Relaxed structures: Ni2Cu5

Biaxial strain was applied to Ni2Cu5 in the (001) plane. Positive strain is tensile. Indices refer to the conventional cell of the ordered crystal (C2/m). On the cubic axes of the simpler crystal in which Ni and Cu aren't told apart, (001) is of the type {210}. The atoms and the rest of the lattice relaxed, so that the only stress is the imposed one.

Ni2Cu5 (C2/m), -1% biaxial strain in the (001) plane, relaxed in PBE (GPAW):
{"group": "C2/m", "cell": {"a": 7.928, "b": 3.573, "c": 5.771, "beta": 98.68}, "sites": [["Cu", "2d", 0, 0.5, 0.5], ["Cu", "4i", 0.0725, 0, 0.2105], ["Cu", "4i", 0.2135, 0, 0.6473], ["Ni", "4i", 0.1429, 0.5, 0.9305]]}

Ni2Cu5 (C2/m), -2% biaxial strain in the (001) plane, relaxed in PBE (GPAW):
{"group": "C2/m", "cell": {"a": 7.848, "b": 3.537, "c": 5.838, "beta": 98.88}, "sites": [["Cu", "2d", 0, 0.5, 0.5], ["Cu", "4i", 0.0724, 0, 0.2104], ["Cu", "4i", 0.2136, 0, 0.6474], ["Ni", "4i", 0.143, 0.5, 0.9308]]}

Ni2Cu5 (C2/m), -3% biaxial strain in the (001) plane, relaxed in PBE (GPAW):
{"group": "C2/m", "cell": {"a": 7.768, "b": 3.501, "c": 5.908, "beta": 98.98}, "sites": [["Cu", "2d", 0, 0.5, 0.5], ["Cu", "4i", 0.0722, 0, 0.2103], ["Cu", "4i", 0.2138, 0, 0.6476], ["Ni", "4i", 0.143, 0.5, 0.9312]]}

Ni2Cu5 (C2/m), -3% biaxial strain in the (001) plane, other dimensions held, relaxed in PBE (GPAW):
{"group": "C2/m", "cell": {"a": 7.767, "b": 3.501, "c": 5.7, "beta": 98.08}, "sites": [["Cu", "2d", 0, 0.5, 0.5], ["Cu", "4i", 0.0722, 0, 0.211], ["Cu", "4i", 0.2138, 0, 0.6466], ["Ni", "4i", 0.1429, 0.5, 0.9305]]}
